Ba2SnGeO6 (P4/mmm)

Ba2SnGeO6 was derived from BaSnO3 (Pm-3m) by making a 1 + 1 superlattice of Sn and Ge (001) planes.

We optimised the atoms and lattice with plane-wave PBEsol in VASP, keeping the symmetry. We then ran r2SCAN+D3(BJ) (VASP) and all-electron revPBE (FLEUR) on the result. For comparison we relaxed it with the machine-learned potential MACE-MPA-0.

Computing times, on virtual CPUs of a shared server
Method | k-points | One run
PBEsol (VASP) | 8×8×4 | not given
revPBE (FLEUR) | 8×8×4 | 6.2 min on 8 CPUs
r2SCAN+D3(BJ) (VASP) | 8×8×4 | not given
MACE-MPA-0 | n/a | under 1 s on 1 CPU
One run is the wall time to compute the 10-atom cell from scratch, at fixed geometry with those k-points, plus any analysis of its bands, orbitals and charges, which differs between methods.

A machine-learned potential finds that this structure, once disturbed, distorts and gains at least 10 meV per atom. The density of states is a broadened average over interpolated bands, and can be 20% or more from the value at the Fermi level itself. The orbitals' densities at the program's own Fermi level add up to more than the PBEsol density of states. Two such values in three are over 10% too low, and some by half.

{"space_group": "P4/mmm (No. 123)", "abc_angstrom": [4.051, 4.051, 8.01], "angles": [90, 90, 90], "sites": [["O", "2f", 0, 0.5, 0], ["O", "2e", 0, 0.5, 0.5], ["O", "2g", 0, 0, 0.2344], ["Ge", "1a", 0, 0, 0], ["Sn", "1b", 0, 0, 0.5], ["Ba", "2h", 0.5, 0.5, 0.2386]]}

At 0 K, MACE-MPA-0 finds it unstable, with imaginary vibration at the zone centre (down to 144i cm⁻¹).

Band gap (eV): PBEsol gives 0.00, r2SCAN+D3(BJ) gives 0.68, revPBE gives 0.15
Formation energy (eV/atom): PBEsol gives −2.264, MACE-MPA-0 gives −2.263
Volume per atom (Å³): PBEsol gives 13.14, MACE-MPA-0 gives 13.64
Bulk modulus (GPa): MACE-MPA-0 gives 136
Density of states within 0.4 eV of E_F (states/eV per atom): PBEsol gives 0.02

It has no band gap in PBEsol, and the states at the Fermi level are mainly O p and Sn s.